Relaxed structures from a DFT study of Ti on Ge's site in Ge (Fd-3m)

They can include metastable forms and reference structures, such as a clean host or a free molecule. Learned potentials proposed many of the starting structures, and made any amorphous part.

A periodic cell (Ge127Ti), relaxed in r2SCAN with forces of up to 0.12 eV/Å left:
128
Lattice="11.353 -11.353 0 11.353 0 11.353 0 -11.353 11.353" pbc="T T T"
Ti 11.621 -11.088 1.193
Ge 10.657 -9.022 2.13
Ge 2.334 -0.697 2.129
Ge 7.774 -6.371 2.152
Ge 4.983 -3.58 2.153
Ge 12.103 -13.448 3.514
Ge 9.256 -10.6 3.518
Ge 6.363 -7.81 3.561
Ge 3.541 -4.989 3.56
Ge 10.658 -12.047 4.945
Ge 7.789 -9.222 4.977
Ge 13.48 -9.227 4.98
Ge 4.943 -6.409 4.998
Ge 10.629 -6.363 5.011
Ge 2.13 -3.561 4.976
Ge 7.797 -3.558 4.978
Ge 4.99 -0.725 5.011
Ge 12.055 -16.347 6.412
Ge 9.232 -13.474 6.366
Ge 14.896 -13.494 6.406
Ge 6.359 -10.65 6.413
Ge 12.062 -10.644 6.398
Ge 3.523 -7.829 6.425
Ge 9.213 -7.81 6.405
Ge 6.373 -4.98 6.397
Ge 10.643 -14.893 7.794
Ge 7.814 -12.063 7.794
Ge 13.479 -12.065 7.813
Ge 10.64 -9.227 7.813
Ge 16.321 -9.22 7.807
Ge 7.773 -6.406 7.822
Ge 13.487 -6.385 7.807
Ge 4.947 -3.58 7.823
Ge 10.627 -3.576 7.791
Ge 7.776 -0.725 7.791
Ge 4.9 -9.263 7.866
Ge 2.089 -6.453 7.866
Ge 14.878 -16.359 9.244
Ge 9.224 -16.308 9.215
Ge 6.398 -13.481 9.216
Ge 12.058 -13.487 9.232
Ge 17.72 -13.492 9.226
Ge 9.218 -10.647 9.232
Ge 14.901 -10.641 9.227
Ge 6.346 -7.826 9.243
Ge 12.064 -7.805 9.227
Ge 9.213 -4.986 9.226
Ge 12.056 -19.267 9.338
Ge 3.439 -10.649 9.337
Ge 10.67 -0.683 10.477
Ge 10.636 -17.734 10.631
Ge 7.804 -14.902 10.643
Ge 13.475 -14.912 10.645
Ge 4.971 -12.069 10.631
Ge 10.637 -12.069 10.645
Ge 16.312 -12.065 10.643
Ge 7.793 -9.23 10.645
Ge 13.477 -9.228 10.642
Ge 19.154 -9.23 10.642
Ge 10.639 -6.395 10.642
Ge 16.322 -6.385 10.645
Ge 7.787 -3.566 10.634
Ge 13.478 -3.554 10.643
Ge 4.901 -6.451 10.679
Ge 1.829 -9.523 10.918
Ge 14.785 -19.273 12.05
Ge 9.168 -19.097 12.049
Ge 3.611 -13.539 12.05
Ge 20.598 -13.461 12.007
Ge 6.386 -16.32 12.067
Ge 12.057 -16.331 12.073
Ge 17.71 -16.349 12.066
Ge 9.219 -13.487 12.072
Ge 14.892 -13.486 12.065
Ge 6.374 -10.649 12.073
Ge 12.057 -10.649 12.066
Ge 17.735 -10.646 12.063
Ge 9.22 -7.814 12.066
Ge 14.898 -7.808 12.061
Ge 12.059 -4.972 12.062
Ge 13.498 -17.741 13.481
Ge 10.641 -14.907 13.482
Ge 16.325 -14.894 13.477
Ge 7.798 -12.066 13.482
Ge 13.475 -12.067 13.483
Ge 19.183 -12.054 13.461
Ge 4.964 -9.208 13.481
Ge 10.639 -9.231 13.483
Ge 16.313 -9.229 13.477
Ge 7.812 -6.381 13.478
Ge 13.476 -6.393 13.477
Ge 10.65 -3.525 13.46
Ge 17.746 -19.151 14.901
Ge 9.22 -16.318 14.913
Ge 14.908 -16.312 14.901
Ge 20.585 -16.305 14.891
Ge 6.389 -13.487 14.914
Ge 12.054 -13.486 14.908
Ge 17.753 -13.471 14.89
Ge 9.219 -10.652 14.907
Ge 14.894 -10.646 14.904
Ge 12.06 -7.812 14.904
Ge 14.974 -21.979 14.969
Ge 12.082 -19.087 14.969
Ge 16.326 -17.733 16.316
Ge 13.481 -14.901 16.318
Ge 19.162 -14.895 16.307
Ge 10.64 -12.065 16.326
Ge 16.324 -12.062 16.309
Ge 7.804 -9.226 16.318
Ge 13.473 -9.233 16.326
Ge 10.642 -6.381 16.309
Ge 17.74 -21.992 17.748
Ge 14.906 -19.154 17.74
Ge 20.575 -19.151 17.731
Ge 12.068 -16.318 17.749
Ge 17.745 -16.314 17.736
Ge 9.218 -13.488 17.743
Ge 14.909 -13.483 17.732
Ge 12.055 -10.65 17.755
Ge 19.16 -17.734 19.153
Ge 16.325 -14.899 19.153
Ge 13.493 -12.07 19.156
Ge 10.636 -9.212 19.156
Ge 20.528 -21.99 20.52
Ge 12.071 -13.532 20.521
Ge 17.742 -19.153 20.579
Ge 14.907 -16.318 20.579

A periodic cell (Ge127Ti), relaxed in r2SCAN:
128
Lattice="11.353 -11.353 0 11.353 0 11.353 0 -11.353 11.353" pbc="T T T"
Ge 7.786 -6.387 2.143
Ge 4.966 -3.568 2.143
Ge 10.598 -9.206 2.174
Ge 2.148 -0.755 2.176
Ge 12.055 -13.507 3.575
Ge 9.198 -10.653 3.572
Ge 6.373 -7.815 3.557
Ge 3.536 -4.979 3.557
Ge 10.633 -12.073 4.981
Ge 7.788 -9.231 4.985
Ge 13.473 -9.234 4.977
Ge 4.958 -6.395 4.977
Ge 10.631 -6.387 4.986
Ge 2.123 -3.566 4.987
Ge 7.798 -3.556 4.976
Ge 4.969 -0.721 4.985
Ge 12.049 -16.327 6.396
Ge 9.212 -13.493 6.396
Ge 14.892 -13.489 6.397
Ge 6.379 -10.656 6.395
Ge 12.053 -10.653 6.395
Ge 3.537 -7.816 6.392
Ge 9.215 -7.815 6.397
Ge 6.377 -4.974 6.393
Ge 10.632 -14.911 7.818
Ge 7.796 -12.073 7.818
Ge 13.473 -12.07 7.815
Ge 4.969 -9.231 7.804
Ge 10.637 -9.233 7.815
Ge 16.311 -9.23 7.816
Ge 2.121 -6.385 7.804
Ge 7.796 -6.394 7.813
Ge 13.477 -6.395 7.816
Ge 4.959 -3.556 7.814
Ge 10.632 -3.566 7.805
Ge 7.786 -0.722 7.804
Ge 12.052 -19.15 9.216
Ge 9.214 -16.331 9.235
Ge 14.891 -16.325 9.232
Ge 6.374 -13.492 9.234
Ge 12.053 -13.489 9.232
Ge 17.727 -13.49 9.234
Ge 3.555 -10.651 9.216
Ge 9.216 -10.651 9.231
Ge 14.892 -10.651 9.233
Ge 6.381 -7.814 9.232
Ge 12.054 -7.812 9.233
Ge 9.215 -4.978 9.232
Ge 2.163 -9.189 10.611
Ge 4.97 -6.384 10.649
Ge 10.602 -0.749 10.627
Ge 10.633 -17.749 10.657
Ge 7.796 -14.91 10.653
Ge 13.472 -14.908 10.652
Ge 4.956 -12.074 10.656
Ge 10.635 -12.071 10.651
Ge 16.31 -12.072 10.654
Ge 7.798 -9.235 10.653
Ge 13.473 -9.232 10.651
Ge 19.149 -9.236 10.654
Ge 10.636 -6.395 10.653
Ge 16.312 -6.395 10.653
Ge 7.787 -3.567 10.65
Ge 13.472 -3.556 10.654
Ti 12.067 -21.995 12.067
Ge 9.199 -19.155 12.079
Ge 14.912 -19.146 12.072
Ge 6.376 -16.328 12.07
Ge 12.052 -16.326 12.071
Ge 17.73 -16.328 12.075
Ge 3.551 -13.506 12.079
Ge 9.216 -13.489 12.069
Ge 14.89 -13.49 12.071
Ge 20.551 -13.508 12.069
Ge 6.378 -10.654 12.07
Ge 12.053 -10.652 12.069
Ge 17.729 -10.654 12.072
Ge 9.216 -7.814 12.069
Ge 14.891 -7.813 12.07
Ge 12.051 -4.974 12.072
Ge 13.471 -17.746 13.492
Ge 10.633 -14.909 13.491
Ge 16.31 -14.909 13.491
Ge 7.798 -12.073 13.491
Ge 13.472 -12.07 13.49
Ge 19.146 -12.075 13.491
Ge 4.961 -9.236 13.491
Ge 10.635 -9.234 13.489
Ge 16.31 -9.235 13.489
Ge 7.798 -6.397 13.491
Ge 13.471 -6.396 13.489
Ge 10.633 -3.559 13.493
Ge 14.906 -22.01 14.924
Ge 12.049 -19.154 14.923
Ge 17.73 -19.167 14.911
Ge 9.215 -16.327 14.91
Ge 14.892 -16.328 14.911
Ge 20.568 -16.33 14.912
Ge 6.379 -13.491 14.909
Ge 12.054 -13.489 14.908
Ge 17.728 -13.491 14.911
Ge 9.216 -10.652 14.908
Ge 14.891 -10.652 14.908
Ge 12.052 -7.814 14.907
Ge 16.312 -17.748 16.33
Ge 13.474 -14.908 16.328
Ge 19.148 -14.912 16.33
Ge 10.634 -12.073 16.328
Ge 16.31 -12.072 16.329
Ge 7.799 -9.233 16.328
Ge 13.471 -9.234 16.326
Ge 10.635 -6.397 16.33
Ge 17.729 -21.999 17.748
Ge 14.892 -19.167 17.747
Ge 20.568 -19.167 17.749
Ge 12.059 -16.33 17.747
Ge 17.729 -16.329 17.75
Ge 9.215 -13.49 17.747
Ge 14.891 -13.49 17.749
Ge 12.053 -10.652 17.745
Ge 19.148 -17.749 19.168
Ge 16.309 -14.912 19.168
Ge 13.47 -12.073 19.167
Ge 10.633 -9.237 19.165
Ge 20.553 -22.012 20.572
Ge 17.731 -19.167 20.588
Ge 14.892 -16.328 20.589
Ge 12.047 -13.504 20.574

A periodic cell (Ge127Ti, charge -2, net moment 2 μB), relaxed in r2SCAN:
128
Lattice="11.353 -11.353 0 11.353 0 11.353 0 -11.353 11.353" pbc="T T T"
Ge 10.737 -9.354 1.967
Ge 1.975 -0.606 1.955
Ge 7.799 -6.394 2.12
Ge 4.943 -3.537 2.121
Ge 12.109 -13.44 3.519
Ge 9.257 -10.585 3.522
Ge 6.379 -7.799 3.56
Ge 3.542 -4.964 3.559
Ge 10.64 -12.056 4.933
Ge 7.797 -9.23 4.965
Ge 13.463 -9.224 4.982
Ge 4.953 -6.388 4.979
Ge 10.605 -6.324 5.022
Ge 2.113 -3.543 4.964
Ge 7.798 -3.536 4.974
Ge 5.008 -0.724 5.02
Ge 12.065 -16.327 6.403
Ge 9.228 -13.469 6.373
Ge 14.892 -13.492 6.4
Ge 12.042 -10.653 6.388
Ge 6.367 -10.631 6.405
Ge 3.534 -7.808 6.408
Ge 9.199 -7.802 6.402
Ge 6.378 -4.963 6.396
Ge 10.634 -14.897 7.798
Ge 7.798 -12.063 7.798
Ge 13.475 -12.059 7.808
Ge 4.917 -9.248 7.842
Ge 10.634 -9.22 7.807
Ge 16.32 -9.214 7.804
Ge 2.097 -6.422 7.839
Ge 7.794 -6.375 7.825
Ge 13.482 -6.38 7.798
Ge 4.968 -3.543 7.823
Ge 10.659 -3.505 7.84
Ge 7.839 -0.681 7.841
Ge 9.222 -16.325 9.224
Ge 14.887 -16.326 9.225
Ge 6.372 -13.475 9.226
Ge 12.053 -13.481 9.23
Ge 17.757 -13.475 9.234
Ge 9.209 -10.639 9.229
Ge 14.9 -10.639 9.228
Ge 6.364 -7.809 9.227
Ge 12.055 -7.795 9.225
Ge 9.218 -4.94 9.234
Ge 12.068 -19.237 9.275
Ge 3.451 -10.626 9.278
Ge 10.63 -17.767 10.627
Ge 7.796 -14.902 10.631
Ge 13.471 -14.905 10.646
Ge 4.922 -12.067 10.623
Ge 10.633 -12.057 10.641
Ge 16.331 -12.052 10.643
Ge 7.787 -9.222 10.646
Ge 13.479 -9.214 10.639
Ge 19.179 -9.224 10.619
Ge 10.642 -6.367 10.641
Ge 16.318 -6.376 10.635
Ge 13.469 -3.52 10.614
Ge 4.976 -6.363 10.652
Ge 7.862 -3.479 10.677
Ge 1.721 -9.614 10.769
Ge 10.975 -0.371 10.823
Ge 14.838 -19.21 11.911
Ge 20.713 -13.335 11.969
Ge 6.352 -10.657 12.049
Ge 9.238 -19.183 12.088
Ge 6.378 -16.311 12.069
Ge 12.042 -16.339 12.054
Ge 17.765 -16.284 12.055
Ge 3.504 -13.459 12.083
Ge 9.211 -13.48 12.062
Ge 14.899 -13.475 12.057
Ge 12.058 -10.637 12.064
Ge 17.761 -10.632 12.063
Ge 9.219 -7.797 12.056
Ge 14.899 -7.795 12.066
Ge 12.062 -4.938 12.061
Ti 13.32 -20.723 13.359
Ge 13.478 -17.741 13.464
Ge 10.637 -14.901 13.47
Ge 16.329 -14.886 13.476
Ge 7.789 -12.055 13.472
Ge 13.481 -12.057 13.479
Ge 19.214 -12.048 13.455
Ge 4.955 -9.215 13.457
Ge 10.636 -9.216 13.477
Ge 16.324 -9.22 13.473
Ge 7.808 -6.369 13.475
Ge 13.473 -6.373 13.474
Ge 10.644 -3.484 13.452
Ge 14.924 -22.096 14.925
Ge 17.725 -19.15 14.884
Ge 11.954 -19.114 14.941
Ge 9.202 -16.307 14.896
Ge 14.899 -16.32 14.884
Ge 20.593 -16.285 14.873
Ge 6.378 -13.484 14.898
Ge 12.053 -13.479 14.899
Ge 17.762 -13.451 14.875
Ge 9.216 -10.643 14.899
Ge 14.899 -10.631 14.903
Ge 12.06 -7.796 14.903
Ge 16.319 -17.73 16.308
Ge 13.484 -14.899 16.305
Ge 19.158 -14.888 16.299
Ge 10.639 -12.056 16.322
Ge 16.33 -12.055 16.305
Ge 7.795 -9.212 16.304
Ge 13.47 -9.224 16.325
Ge 10.637 -6.362 16.304
Ge 14.901 -19.153 17.729
Ge 20.574 -19.148 17.718
Ge 17.741 -16.309 17.729
Ge 14.902 -13.475 17.721
Ge 17.766 -21.982 17.769
Ge 12.065 -16.281 17.769
Ge 9.221 -13.474 17.755
Ge 12.055 -10.641 17.759
Ge 19.154 -17.734 19.141
Ge 16.317 -14.896 19.142
Ge 13.484 -12.086 19.153
Ge 10.61 -9.21 19.151
Ge 20.653 -22.032 20.638
Ge 17.744 -19.152 20.581
Ge 14.895 -16.308 20.576
Ge 12.013 -13.398 20.637

A periodic cell (Ge53Ti, net moment 2 μB), relaxed in r2SCAN with forces of up to 0.21 eV/Å left:
54
Lattice="8.5147 -8.5147 0 8.5147 0 8.5147 0 -8.5147 8.5147" pbc="T T T"
Ti 7.968 -9.056 2.026
Ge 7.915 -6.425 2.014
Ge 2.091 -0.592 2.005
Ge 4.99 -3.524 2.145
Ge 3.555 -4.954 3.537
Ge 9.353 -10.704 3.564
Ge 6.319 -7.67 3.574
Ge 7.809 -9.215 4.947
Ge 10.659 -6.373 4.92
Ge 7.826 -3.498 5.003
Ge 5.018 -0.686 5.001
Ge 4.896 -6.33 5.075
Ge 2.179 -3.61 5.071
Ge 6.382 -10.647 6.344
Ge 9.246 -13.565 6.432
Ge 12.111 -10.631 6.406
Ge 3.461 -7.785 6.428
Ge 9.248 -7.781 6.356
Ge 6.395 -4.917 6.409
Ge 7.818 -12.063 7.762
Ge 4.964 -9.213 7.761
Ge 10.654 -9.212 7.795
Ge 7.815 -6.377 7.795
Ge 13.522 -6.356 7.761
Ge 10.674 -3.513 7.761
Ge 4.92 -3.591 7.876
Ge 1.786 -6.733 7.995
Ge 15.011 -10.536 8.977
Ge 11.922 -13.622 9.105
Ge 6.409 -13.472 9.213
Ge 3.556 -10.623 9.212
Ge 9.231 -10.648 9.201
Ge 6.379 -7.799 9.2
Ge 12.098 -7.768 9.184
Ge 9.26 -4.934 9.183
Ge 10.655 -12.101 10.59
Ge 7.822 -9.208 10.618
Ge 13.513 -9.195 10.608
Ge 4.929 -6.375 10.591
Ge 10.658 -6.372 10.62
Ge 7.831 -3.518 10.601
Ge 12.08 -16.344 12.042
Ge 9.202 -13.465 12.044
Ge 14.892 -13.463 11.976
Ge 12.08 -10.652 11.976
Ge 9.239 -7.79 12.046
Ge 6.414 -10.616 12.066
Ge 13.489 -12.055 13.418
Ge 10.69 -9.231 13.43
Ge 7.802 -6.337 13.43
Ge 15.002 -16.302 14.917
Ge 12.078 -13.47 14.852
Ge 9.244 -10.547 14.921
Ge 8.253 -8.779 16.436

A periodic cell (Ge53Ti, charge +1, net moment 1 μB), relaxed in HSE06:
54
Lattice="8.5147 -8.5147 0 8.5147 0 8.5147 0 -8.5147 8.5147" pbc="T T T"
Ti 7.969 -9.06 1.97
Ge 7.923 -6.434 2.01
Ge 2.083 -0.592 2.008
Ge 4.998 -3.518 2.123
Ge 9.327 -10.684 3.548
Ge 3.559 -4.955 3.495
Ge 6.347 -7.695 3.55
Ge 10.658 -6.374 4.932
Ge 7.801 -9.225 4.954
Ge 4.894 -6.328 5.041
Ge 2.187 -3.618 5.04
Ge 7.831 -3.489 4.984
Ge 5.028 -0.685 4.983
Ge 9.258 -13.552 6.424
Ge 6.371 -10.658 6.35
Ge 12.098 -10.614 6.374
Ge 3.476 -7.769 6.421
Ge 9.245 -7.787 6.353
Ge 6.416 -4.933 6.374
Ge 7.832 -12.055 7.756
Ge 4.972 -9.198 7.754
Ge 10.65 -9.216 7.787
Ge 7.813 -6.382 7.785
Ge 13.522 -6.365 7.772
Ge 4.886 -3.63 7.806
Ge 10.666 -3.512 7.772
Ge 8.167 -0.351 7.924
Ge 1.828 -6.69 7.982
Ge 14.951 -10.594 8.97
Ge 11.927 -13.616 9.133
Ge 6.426 -13.476 9.194
Ge 3.555 -10.606 9.193
Ge 9.232 -10.642 9.196
Ge 6.386 -7.799 9.195
Ge 12.093 -7.78 9.179
Ge 9.25 -4.94 9.177
Ge 10.646 -12.09 10.59
Ge 7.822 -9.207 10.61
Ge 13.506 -9.229 10.603
Ge 4.938 -6.385 10.591
Ge 10.649 -6.381 10.611
Ge 7.8 -3.525 10.598
Ge 12.07 -16.339 12.042
Ge 9.21 -13.476 12.041
Ge 14.882 -13.47 11.998
Ge 12.074 -10.662 12
Ge 6.418 -10.615 12.048
Ge 9.236 -7.793 12.037
Ge 13.479 -12.065 13.437
Ge 10.691 -9.209 13.431
Ge 7.821 -6.338 13.431
Ge 15 -16.297 14.912
Ge 12.071 -13.476 14.871
Ge 9.251 -10.548 14.914

A periodic cell (Ge53Ti), relaxed in HSE06:
54
Lattice="8.5147 -8.5147 0 8.5147 0 8.5147 0 -8.5147 8.5147" pbc="T T T"
Ti 8.765 -8.27 1.273
Ge 7.81 -6.177 2.151
Ge 4.957 -3.559 2.159
Ge 2.342 -0.709 2.153
Ge 9.274 -10.637 3.531
Ge 6.389 -7.748 3.534
Ge 3.527 -4.986 3.57
Ge 7.832 -9.193 4.921
Ge 4.899 -6.413 5.022
Ge 10.653 -6.378 4.971
Ge 2.1 -3.614 5.023
Ge 7.787 -3.539 4.993
Ge 4.976 -0.729 4.993
Ge 6.408 -10.619 6.343
Ge 12.044 -10.66 6.393
Ge 9.233 -7.796 6.388
Ge 6.368 -4.984 6.393
Ge 9.217 -13.587 6.494
Ge 3.44 -7.807 6.492
Ge 7.855 -0.659 7.676
Ge 7.812 -12.04 7.772
Ge 4.986 -9.215 7.771
Ge 10.643 -9.222 7.8
Ge 7.805 -6.386 7.8
Ge 13.484 -6.384 7.787
Ge 4.894 -3.62 7.806
Ge 10.646 -3.546 7.787
Ge 1.797 -6.713 8.069
Ge 14.901 -10.643 9.119
Ge 11.938 -13.604 9.175
Ge 6.351 -13.425 9.19
Ge 3.607 -10.679 9.19
Ge 9.223 -10.64 9.23
Ge 6.387 -7.806 9.229
Ge 12.069 -7.797 9.217
Ge 9.232 -4.96 9.216
Ge 10.673 -12.058 10.611
Ge 7.809 -9.22 10.64
Ge 13.524 -9.213 10.594
Ge 4.97 -6.358 10.611
Ge 10.639 -6.389 10.63
Ge 7.814 -3.507 10.593
Ge 14.916 -13.451 12.027
Ge 12.093 -10.624 12.026
Ge 12.142 -16.282 12.118
Ge 9.266 -13.404 12.118
Ge 6.392 -10.638 12.07
Ge 9.226 -7.803 12.069
Ge 13.497 -12.045 13.447
Ge 10.672 -9.222 13.455
Ge 7.806 -6.357 13.454
Ge 14.891 -16.298 14.86
Ge 12.083 -13.462 14.889
Ge 9.248 -10.653 14.861

A periodic cell (Ge53Ti, charge -1, net moment 1 μB), relaxed in HSE06:
54
Lattice="8.5147 -8.5147 0 8.5147 0 8.5147 0 -8.5147 8.5147" pbc="T T T"
Ti 8.025 -9.002 2.042
Ge 7.908 -6.442 1.985
Ge 2.074 -0.604 1.977
Ge 4.992 -3.524 2.122
Ge 3.56 -4.952 3.532
Ge 9.343 -10.708 3.572
Ge 6.32 -7.679 3.579
Ge 7.803 -9.222 4.946
Ge 10.651 -6.382 4.902
Ge 7.837 -3.496 4.977
Ge 5.02 -0.676 4.977
Ge 4.893 -6.338 5.066
Ge 2.173 -3.618 5.063
Ge 6.372 -10.66 6.343
Ge 9.244 -13.577 6.438
Ge 12.114 -10.627 6.396
Ge 3.453 -7.788 6.432
Ge 9.245 -7.785 6.359
Ge 6.401 -4.913 6.399
Ge 4.961 -9.215 7.748
Ge 10.67 -3.514 7.75
Ge 7.818 -12.068 7.751
Ge 10.657 -9.217 7.783
Ge 7.811 -6.375 7.782
Ge 13.522 -6.363 7.75
Ge 4.92 -3.591 7.862
Ge 1.778 -6.744 7.986
Ge 15.013 -10.531 8.977
Ge 11.916 -13.63 9.095
Ge 6.409 -13.476 9.22
Ge 3.553 -10.623 9.219
Ge 9.229 -10.649 9.197
Ge 6.379 -7.804 9.196
Ge 12.097 -7.774 9.187
Ge 9.255 -4.936 9.185
Ge 10.645 -12.112 10.573
Ge 7.819 -9.211 10.604
Ge 13.527 -9.202 10.593
Ge 4.92 -6.386 10.574
Ge 10.656 -6.373 10.611
Ge 7.824 -3.503 10.585
Ge 12.065 -16.358 12.032
Ge 9.189 -13.481 12.034
Ge 14.888 -13.467 11.967
Ge 12.078 -10.658 11.967
Ge 9.236 -7.794 12.043
Ge 6.412 -10.617 12.064
Ge 13.479 -12.067 13.404
Ge 10.69 -9.233 13.412
Ge 7.8 -6.339 13.413
Ge 15.005 -16.306 14.923
Ge 12.068 -13.481 14.86
Ge 9.241 -10.546 14.925
Ge 8.231 -8.806 16.413

A periodic cell (Ge53Ti, charge -2, net moment 2 μB), relaxed in HSE06:
54
Lattice="8.5147 -8.5147 0 8.5147 0 8.5147 0 -8.5147 8.5147" pbc="T T T"
Ge 7.96 -6.423 1.94
Ti 8.033 -9.012 1.965
Ge 2.093 -0.578 1.953
Ge 4.99 -3.534 2.126
Ge 9.374 -10.664 3.582
Ge 6.38 -7.645 3.563
Ge 3.566 -4.958 3.56
Ge 7.851 -9.182 4.94
Ge 10.659 -6.37 4.911
Ge 7.831 -3.518 4.981
Ge 5.001 -0.682 4.981
Ge 4.886 -6.397 5.056
Ge 2.135 -3.634 5.058
Ge 6.404 -10.615 6.332
Ge 12.093 -10.646 6.393
Ge 9.26 -7.766 6.386
Ge 6.378 -4.94 6.39
Ge 9.25 -13.591 6.493
Ge 3.426 -7.772 6.494
Ge 7.813 -12.047 7.752
Ge 4.968 -9.213 7.755
Ge 10.669 -9.212 7.798
Ge 7.813 -6.36 7.798
Ge 13.53 -6.347 7.758
Ge 10.679 -3.506 7.76
Ge 4.908 -3.606 7.853
Ge 8.167 -0.354 7.858
Ge 1.713 -6.785 8.092
Ge 14.972 -10.564 8.998
Ge 11.908 -13.63 9.112
Ge 6.422 -13.461 9.232
Ge 3.571 -10.621 9.237
Ge 9.232 -10.642 9.214
Ge 6.38 -7.796 9.213
Ge 12.107 -7.762 9.198
Ge 9.258 -4.92 9.202
Ge 10.657 -12.097 10.599
Ge 7.82 -9.205 10.627
Ge 13.544 -9.193 10.584
Ge 4.925 -6.372 10.598
Ge 10.662 -6.364 10.622
Ge 7.831 -3.479 10.588
Ge 12.061 -16.361 12.041
Ge 9.185 -13.482 12.04
Ge 14.91 -13.45 11.978
Ge 12.091 -10.627 11.98
Ge 6.406 -10.625 12.075
Ge 9.242 -7.784 12.064
Ge 13.501 -12.039 13.412
Ge 10.695 -9.223 13.441
Ge 7.804 -6.328 13.439
Ge 14.979 -16.31 14.911
Ge 12.082 -13.463 14.86
Ge 9.232 -10.572 14.911

A periodic cell (Ge53Ti, charge +2), relaxed in HSE06:
54
Lattice="8.5147 -8.5147 0 8.5147 0 8.5147 0 -8.5147 8.5147" pbc="T T T"
Ti 7.959 -9.07 1.93
Ge 7.927 -6.438 2.026
Ge 2.075 -0.591 2.027
Ge 4.998 -3.519 2.14
Ge 3.563 -4.952 3.509
Ge 9.334 -10.677 3.558
Ge 6.355 -7.686 3.558
Ge 10.655 -6.375 4.948
Ge 7.806 -9.22 4.951
Ge 4.896 -6.33 5.049
Ge 2.186 -3.616 5.047
Ge 7.829 -3.49 5.004
Ge 5.024 -0.685 5.002
Ge 9.262 -13.542 6.428
Ge 6.379 -10.647 6.356
Ge 12.092 -10.612 6.38
Ge 3.482 -7.764 6.428
Ge 9.245 -7.786 6.358
Ge 6.416 -4.939 6.38
Ge 7.83 -12.051 7.772
Ge 4.973 -9.197 7.772
Ge 10.649 -9.212 7.802
Ge 7.815 -6.382 7.801
Ge 13.525 -6.355 7.796
Ge 4.881 -3.633 7.806
Ge 10.675 -3.507 7.796
Ge 8.189 -0.327 7.937
Ge 1.831 -6.681 7.98
Ge 14.946 -10.598 8.964
Ge 11.924 -13.617 9.136
Ge 6.429 -13.471 9.208
Ge 3.56 -10.604 9.209
Ge 9.232 -10.639 9.201
Ge 6.387 -7.797 9.201
Ge 12.095 -7.774 9.18
Ge 9.254 -4.936 9.178
Ge 10.647 -12.088 10.606
Ge 7.822 -9.206 10.631
Ge 13.517 -9.224 10.619
Ge 4.938 -6.382 10.607
Ge 10.656 -6.372 10.628
Ge 7.803 -3.514 10.616
Ge 12.07 -16.337 12.044
Ge 9.21 -13.474 12.044
Ge 14.88 -13.463 11.999
Ge 12.08 -10.661 11.998
Ge 9.241 -7.787 12.036
Ge 6.417 -10.614 12.053
Ge 10.701 -9.201 13.443
Ge 7.829 -6.328 13.444
Ge 13.489 -12.054 13.455
Ge 14.998 -16.284 14.902
Ge 12.073 -13.472 14.86
Ge 9.263 -10.548 14.904

A periodic cell (Ge53Ti, charge -4, net moment 2 μB), relaxed in HSE06:
54
Lattice="8.5147 -8.5147 0 8.5147 0 8.5147 0 -8.5147 8.5147" pbc="T T T"
Ge 7.873 -6.596 1.878
Ge 1.919 -0.647 1.883
Ge 5.023 -3.491 2.183
Ge 9.359 -10.647 3.573
Ge 6.39 -7.667 3.575
Ge 3.583 -4.935 3.601
Ge 7.811 -9.22 4.879
Ge 10.626 -6.403 4.869
Ge 5.006 -6.316 5.046
Ge 7.907 -3.566 5.001
Ge 2.199 -3.512 5.043
Ge 4.951 -0.603 5.004
Ge 9.288 -13.496 6.409
Ge 6.402 -10.624 6.353
Ge 9.221 -7.807 6.356
Ge 3.531 -7.742 6.406
Ge 12.164 -10.66 6.479
Ge 6.365 -4.861 6.484
Ge 6.98 -1.532 7.292
Ge 7.807 -12.066 7.774
Ge 4.958 -9.224 7.775
Ge 10.648 -9.225 7.779
Ge 7.798 -6.383 7.779
Ge 13.492 -6.308 7.818
Ge 10.717 -3.544 7.815
Ge 1.878 -6.636 7.877
Ge 5.122 -3.384 8.072
Ti 8.639 -16.908 8.651
Ge 11.989 -13.558 9.018
Ge 9.234 -10.653 9.233
Ge 6.372 -7.797 9.234
Ge 12.072 -7.791 9.219
Ge 9.233 -4.959 9.218
Ge 6.415 -13.453 9.296
Ge 3.572 -10.62 9.294
Ge 15.596 -9.945 9.825
Ge 10.639 -12.168 10.583
Ge 7.806 -9.223 10.65
Ge 4.86 -6.392 10.586
Ge 10.673 -6.354 10.644
Ge 13.483 -9.153 10.713
Ge 7.868 -3.547 10.708
Ge 11.955 -16.42 11.957
Ge 9.124 -13.589 11.954
Ge 14.862 -13.501 12.003
Ge 12.046 -10.684 12
Ge 9.241 -7.788 12.069
Ge 6.43 -10.597 12.189
Ge 13.483 -12.063 13.446
Ge 10.699 -9.221 13.454
Ge 7.812 -6.331 13.457
Ge 12.047 -13.5 14.86
Ge 14.966 -16.239 14.975
Ge 9.304 -10.584 14.97
